Relaxed structures: Ga3AlP2Sb2

A uniaxial stress strained Ga3AlP2Sb2 along [001]. Positive strain is tensile. Indices refer to the conventional cell of the ordered crystal (Cmm2). On the tetragonal axes of the simpler crystal in which Al and Ga aren't told apart, [001] is of the type <001>. The atoms and the rest of the lattice relaxed, so that the only stress is the imposed one.

Ga3AlP2Sb2 (Cmm2), relaxed in HSE06 (our DFT code):
{"group": "Cmm2", "cell": {"a": 8.195, "b": 8.198, "c": 5.825}, "sites": [["Al", "2b", 0, 0.5, 0.4688], ["Ga", "2a", 0, 0, 0.4777], ["Ga", "4c", 0.25, 0.25, 0.0257], ["P", "4e", 0, 0.2489, 0.2507], ["Sb", "4d", 0.2482, 0.5, 0.7504]]}

Ga3AlP2Sb2 (Cmm2), relaxed in rVV10+SOC (our DFT code):
{"group": "Cmm2", "cell": {"a": 8.299, "b": 8.309, "c": 5.917}, "sites": [["Al", "2b", 0, 0.5, 0.5332], ["Ga", "2a", 0, 0, 0.522], ["Ga", "4c", 0.25, 0.25, 0.9733], ["P", "4d", 0.2495, 0, 0.7488], ["Sb", "4e", 0, 0.2527, 0.2503]]}

Ga3AlP2Sb2 (Cmm2), relaxed in B3LYP (our DFT code):
{"group": "Cmm2", "cell": {"a": 8.303, "b": 8.313, "c": 5.905}, "sites": [["Al", "2b", 0, 0.5, 0.53], ["Ga", "2a", 0, 0, 0.5212], ["Ga", "4c", 0.25, 0.25, 0.9753], ["P", "4d", 0.25, 0.5, 0.7488], ["Sb", "4e", 0, 0.2521, 0.2503]]}

Ga3AlP2Sb2 (Cmm2), relaxed in BLYP (SIESTA):
{"group": "Cmm2", "cell": {"a": 8.47, "b": 8.494, "c": 6.032}, "sites": [["Al", "2b", 0, 0.5, 0.5303], ["Ga", "2a", 0, 0, 0.5203], ["Ga", "4c", 0.25, 0.25, 0.9757], ["P", "4d", 0.2495, 0.5, 0.7484], ["Sb", "4e", 0, 0.2523, 0.2506]]}

Ga3AlP2Sb2 (Cmm2), +1.5% uniaxial strain along [001], relaxed in HSE06 (our DFT code):
{"group": "Cmm2", "cell": {"a": 8.158, "b": 8.162, "c": 5.913}, "sites": [["Al", "2b", 0, 0.5, 0.4693], ["Ga", "2a", 0, 0, 0.4778], ["Ga", "4c", 0.25, 0.25, 0.0255], ["P", "4e", 0, 0.249, 0.2505], ["Sb", "4d", 0.2481, 0.5, 0.7505]]}

Ga3AlP2Sb2 (Cmm2), +1.5% uniaxial strain along [001], relaxed in PBEsol (VASP):
{"group": "Cmm2", "cell": {"a": 8.122, "b": 8.132, "c": 5.891}, "sites": [["Al", "2b", 0, 0.5, 0.4668], ["Ga", "2a", 0, 0, 0.4782], ["Ga", "4c", 0.25, 0.25, 0.0263], ["P", "4e", 0, 0.2479, 0.2502], ["Sb", "4d", 0.2478, 0.5, 0.751]]}

Ga3AlP2Sb2 (Cmm2), +1.5% uniaxial strain along [001], relaxed in r2SCAN (our DFT code):
{"group": "Cmm2", "cell": {"a": 8.15, "b": 8.155, "c": 5.908}, "sites": [["Al", "2b", 0, 0.5, 0.4687], ["Ga", "2a", 0, 0, 0.4779], ["Ga", "4c", 0.25, 0.25, 0.0256], ["P", "4e", 0, 0.2487, 0.2504], ["Sb", "4d", 0.2481, 0.5, 0.7507]]}

Ga3AlP2Sb2 (Cmm2), +1.5% uniaxial strain along [001], relaxed in rVV10+SOC (our DFT code):
{"group": "Cmm2", "cell": {"a": 8.263, "b": 8.272, "c": 6.005}, "sites": [["Al", "2b", 0, 0.5, 0.5328], ["Ga", "2a", 0, 0, 0.5219], ["Ga", "4c", 0.25, 0.25, 0.9736], ["P", "4d", 0.2495, 0, 0.7489], ["Sb", "4e", 0, 0.2528, 0.2502]]}

Ga3AlP2Sb2 (Cmm2), +1.5% uniaxial strain along [001], relaxed in r2SCAN+rVV10 (VASP):
{"group": "Cmm2", "cell": {"a": 8.131, "b": 8.131, "c": 5.889}, "sites": [["Al", "2b", 0, 0.5, 0.4672], ["Ga", "2a", 0, 0, 0.4782], ["Ga", "4c", 0.25, 0.25, 0.0263], ["P", "4e", 0, 0.2484, 0.2503], ["Sb", "4d", 0.2479, 0.5, 0.7507]]}

Ga3AlP2Sb2 (Cmm2), +1.5% uniaxial strain along [001], relaxed in B3LYP (our DFT code):
{"group": "Cmm2", "cell": {"a": 8.269, "b": 8.278, "c": 5.994}, "sites": [["Al", "2b", 0, 0.5, 0.5297], ["Ga", "2a", 0, 0, 0.5211], ["Ga", "4c", 0.25, 0.25, 0.9756], ["P", "4d", 0.2499, 0.5, 0.7488], ["Sb", "4e", 0, 0.2522, 0.2502]]}

Ga3AlP2Sb2 (Cmm2), +1.5% uniaxial strain along [001], relaxed in BLYP (SIESTA):
{"group": "Cmm2", "cell": {"a": 8.435, "b": 8.457, "c": 6.123}, "sites": [["Al", "2b", 0, 0.5, 0.53], ["Ga", "2a", 0, 0, 0.5203], ["Ga", "4c", 0.25, 0.25, 0.9758], ["P", "4d", 0.2494, 0.5, 0.7485], ["Sb", "4e", 0, 0.2523, 0.2505]]}

Ga3AlP2Sb2 (Cmm2), +3% uniaxial strain along [001], relaxed in HSE06 (our DFT code):
{"group": "Cmm2", "cell": {"a": 8.124, "b": 8.127, "c": 6.0}, "sites": [["Al", "2b", 0, 0.5, 0.4697], ["Ga", "2a", 0, 0, 0.4779], ["Ga", "4c", 0.25, 0.25, 0.0252], ["P", "4e", 0, 0.2491, 0.2504], ["Sb", "4d", 0.2481, 0.5, 0.7505]]}

Ga3AlP2Sb2 (Cmm2), +3% uniaxial strain along [001], relaxed in PBEsol (VASP):
{"group": "Cmm2", "cell": {"a": 8.086, "b": 8.096, "c": 5.978}, "sites": [["Al", "2b", 0, 0.5, 0.4674], ["Ga", "2a", 0, 0, 0.4782], ["Ga", "4c", 0.25, 0.25, 0.0261], ["P", "4e", 0, 0.248, 0.25], ["Sb", "4d", 0.2477, 0.5, 0.7511]]}

Ga3AlP2Sb2 (Cmm2), +3% uniaxial strain along [001], relaxed in r2SCAN (our DFT code):
{"group": "Cmm2", "cell": {"a": 8.116, "b": 8.121, "c": 5.996}, "sites": [["Al", "2b", 0, 0.5, 0.4691], ["Ga", "2a", 0, 0, 0.4781], ["Ga", "4c", 0.25, 0.25, 0.0253], ["P", "4e", 0, 0.2487, 0.2503], ["Sb", "4d", 0.248, 0.5, 0.7508]]}

Ga3AlP2Sb2 (Cmm2), +3% uniaxial strain along [001], relaxed in rVV10+SOC (our DFT code):
{"group": "Cmm2", "cell": {"a": 8.229, "b": 8.237, "c": 6.094}, "sites": [["Al", "2b", 0, 0.5, 0.5325], ["Ga", "2a", 0, 0, 0.5218], ["Ga", "4c", 0.25, 0.25, 0.9737], ["P", "4d", 0.2496, 0, 0.749], ["Sb", "4e", 0, 0.2529, 0.2501]]}

Ga3AlP2Sb2 (Cmm2), +3% uniaxial strain along [001], relaxed in r2SCAN+rVV10 (VASP):
{"group": "Cmm2", "cell": {"a": 8.095, "b": 8.099, "c": 5.976}, "sites": [["Al", "2b", 0, 0.5, 0.4679], ["Ga", "2a", 0, 0, 0.4781], ["Ga", "4c", 0.25, 0.25, 0.0259], ["P", "4e", 0, 0.2486, 0.2503], ["Sb", "4d", 0.2479, 0.5, 0.7508]]}

Ga3AlP2Sb2 (Cmm2), +3% uniaxial strain along [001], relaxed in B3LYP (our DFT code):
{"group": "Cmm2", "cell": {"a": 8.238, "b": 8.247, "c": 6.083}, "sites": [["Al", "2b", 0, 0.5, 0.5294], ["Ga", "2a", 0, 0, 0.521], ["Ga", "4c", 0.25, 0.25, 0.9757], ["P", "4d", 0.2499, 0.5, 0.7489], ["Sb", "4e", 0, 0.2523, 0.2502]]}

Ga3AlP2Sb2 (Cmm2), +3% uniaxial strain along [001], relaxed in BLYP (SIESTA):
{"group": "Cmm2", "cell": {"a": 8.406, "b": 8.428, "c": 6.214}, "sites": [["Al", "2b", 0, 0.5, 0.5299], ["Ga", "2a", 0, 0, 0.52], ["Ga", "4c", 0.25, 0.25, 0.976], ["P", "4d", 0.2494, 0.5, 0.7486], ["Sb", "4e", 0, 0.2525, 0.2505]]}

Ga3AlP2Sb2 (Cmm2), +4.5% uniaxial strain along [001], relaxed in HSE06 (our DFT code):
{"group": "Cmm2", "cell": {"a": 8.092, "b": 8.095, "c": 6.087}, "sites": [["Al", "2b", 0, 0.5, 0.4701], ["Ga", "2a", 0, 0, 0.4781], ["Ga", "4c", 0.25, 0.25, 0.025], ["P", "4e", 0, 0.2491, 0.2503], ["Sb", "4d", 0.248, 0.5, 0.7506]]}

Ga3AlP2Sb2 (Cmm2), +4.5% uniaxial strain along [001], relaxed in PBEsol (VASP):
{"group": "Cmm2", "cell": {"a": 8.053, "b": 8.062, "c": 6.065}, "sites": [["Al", "2b", 0, 0.5, 0.4678], ["Ga", "2a", 0, 0, 0.4783], ["Ga", "4c", 0.25, 0.25, 0.0258], ["P", "4e", 0, 0.2481, 0.2499], ["Sb", "4d", 0.2476, 0.5, 0.7512]]}

Ga3AlP2Sb2 (Cmm2), +4.5% uniaxial strain along [001], relaxed in r2SCAN (our DFT code):
{"group": "Cmm2", "cell": {"a": 8.084, "b": 8.089, "c": 6.083}, "sites": [["Al", "2b", 0, 0.5, 0.4695], ["Ga", "2a", 0, 0, 0.4782], ["Ga", "4c", 0.25, 0.25, 0.0251], ["P", "4e", 0, 0.2488, 0.2502], ["Sb", "4d", 0.248, 0.5, 0.7508]]}

Ga3AlP2Sb2 (Cmm2), +4.5% uniaxial strain along [001], relaxed in rVV10+SOC (our DFT code):
{"group": "Cmm2", "cell": {"a": 8.198, "b": 8.205, "c": 6.183}, "sites": [["Al", "2b", 0, 0.5, 0.5322], ["Ga", "2a", 0, 0, 0.5217], ["Ga", "4c", 0.25, 0.25, 0.9739], ["P", "4d", 0.2496, 0, 0.7491], ["Sb", "4e", 0, 0.2531, 0.2501]]}

Ga3AlP2Sb2 (Cmm2), +4.5% uniaxial strain along [001], relaxed in r2SCAN+rVV10 (VASP):
{"group": "Cmm2", "cell": {"a": 8.062, "b": 8.068, "c": 6.063}, "sites": [["Al", "2b", 0, 0.5, 0.4685], ["Ga", "2a", 0, 0, 0.4781], ["Ga", "4c", 0.25, 0.25, 0.0255], ["P", "4e", 0, 0.2487, 0.2502], ["Sb", "4d", 0.2479, 0.5, 0.751]]}

Ga3AlP2Sb2 (Cmm2), +4.5% uniaxial strain along [001], relaxed in B3LYP (our DFT code):
{"group": "Cmm2", "cell": {"a": 8.209, "b": 8.218, "c": 6.172}, "sites": [["Al", "2b", 0, 0.5, 0.5292], ["Ga", "2a", 0, 0, 0.5208], ["Ga", "4c", 0.25, 0.25, 0.9759], ["P", "4d", 0.2498, 0.5, 0.749], ["Sb", "4e", 0, 0.2524, 0.2501]]}

Ga3AlP2Sb2 (Cmm2), +4.5% uniaxial strain along [001], relaxed in BLYP (SIESTA):
{"group": "Cmm2", "cell": {"a": 8.38, "b": 8.402, "c": 6.304}, "sites": [["Al", "2b", 0, 0.5, 0.5298], ["Ga", "2a", 0, 0, 0.5199], ["Ga", "4c", 0.25, 0.25, 0.976], ["P", "4d", 0.2493, 0.5, 0.7486], ["Sb", "4e", 0, 0.2527, 0.2506]]}

Ga3AlP2Sb2 (Cmm2), +4.5% uniaxial strain along [001], other dimensions held, relaxed in HSE06 (our DFT code):
{"group": "Cmm2", "cell": {"a": 8.195, "b": 8.198, "c": 6.087}, "sites": [["Al", "2b", 0, 0.5, 0.4704], ["Ga", "2a", 0, 0, 0.4783], ["Ga", "4c", 0.25, 0.25, 0.0247], ["P", "4e", 0, 0.2493, 0.2505], ["Sb", "4d", 0.2482, 0.5, 0.7505]]}

Ga3AlP2Sb2 (Cmm2), +4.5% uniaxial strain along [001], other dimensions held, relaxed in PBEsol (VASP):
{"group": "Cmm2", "cell": {"a": 8.159, "b": 8.171, "c": 6.065}, "sites": [["Al", "2b", 0, 0.5, 0.4683], ["Ga", "2a", 0, 0, 0.4782], ["Ga", "4c", 0.25, 0.25, 0.0255], ["P", "4e", 0, 0.2484, 0.2501], ["Sb", "4d", 0.248, 0.5, 0.7511]]}

Ga3AlP2Sb2 (Cmm2), +4.5% uniaxial strain along [001], other dimensions held, relaxed in r2SCAN (our DFT code):
{"group": "Cmm2", "cell": {"a": 8.186, "b": 8.191, "c": 6.083}, "sites": [["Al", "2b", 0, 0.5, 0.4699], ["Ga", "2a", 0, 0, 0.4784], ["Ga", "4c", 0.25, 0.25, 0.0248], ["P", "4e", 0, 0.249, 0.2503], ["Sb", "4d", 0.2482, 0.5, 0.7508]]}

Ga3AlP2Sb2 (Cmm2), +4.5% uniaxial strain along [001], other dimensions held, relaxed in rVV10+SOC (our DFT code):
{"group": "Cmm2", "cell": {"a": 8.299, "b": 8.309, "c": 6.183}, "sites": [["Al", "2b", 0, 0.5, 0.5319], ["Ga", "2a", 0, 0, 0.5215], ["Ga", "4c", 0.25, 0.25, 0.9742], ["P", "4d", 0.2499, 0, 0.7489], ["Sb", "4e", 0, 0.2529, 0.2502]]}

Ga3AlP2Sb2 (Cmm2), +4.5% uniaxial strain along [001], other dimensions held, relaxed in r2SCAN+rVV10 (VASP):
{"group": "Cmm2", "cell": {"a": 8.167, "b": 8.167, "c": 6.063}, "sites": [["Al", "2b", 0, 0.5, 0.531], ["Ga", "2a", 0, 0, 0.5216], ["Ga", "4c", 0.25, 0.25, 0.9749], ["P", "4d", 0.2489, 0, 0.7496], ["Sb", "4e", 0, 0.2519, 0.2492]]}

Ga3AlP2Sb2 (Cmm2), +4.5% uniaxial strain along [001], other dimensions held, relaxed in B3LYP (our DFT code):
{"group": "Cmm2", "cell": {"a": 8.303, "b": 8.312, "c": 6.172}, "sites": [["Al", "2b", 0, 0.5, 0.5289], ["Ga", "2a", 0, 0, 0.5206], ["Ga", "4c", 0.25, 0.25, 0.9762], ["P", "4d", 0.2496, 0.5, 0.7488], ["Sb", "4e", 0, 0.2522, 0.2502]]}

Ga3AlP2Sb2 (Cmm2), +4.5% uniaxial strain along [001], other dimensions held, relaxed in BLYP (SIESTA):
{"group": "Cmm2", "cell": {"a": 8.467, "b": 8.496, "c": 6.304}, "sites": [["Al", "2b", 0, 0.5, 0.5294], ["Ga", "2a", 0, 0, 0.5196], ["Ga", "4c", 0.25, 0.25, 0.9762], ["P", "4d", 0.2491, 0.5, 0.7485], ["Sb", "4e", 0, 0.2526, 0.2508]]}
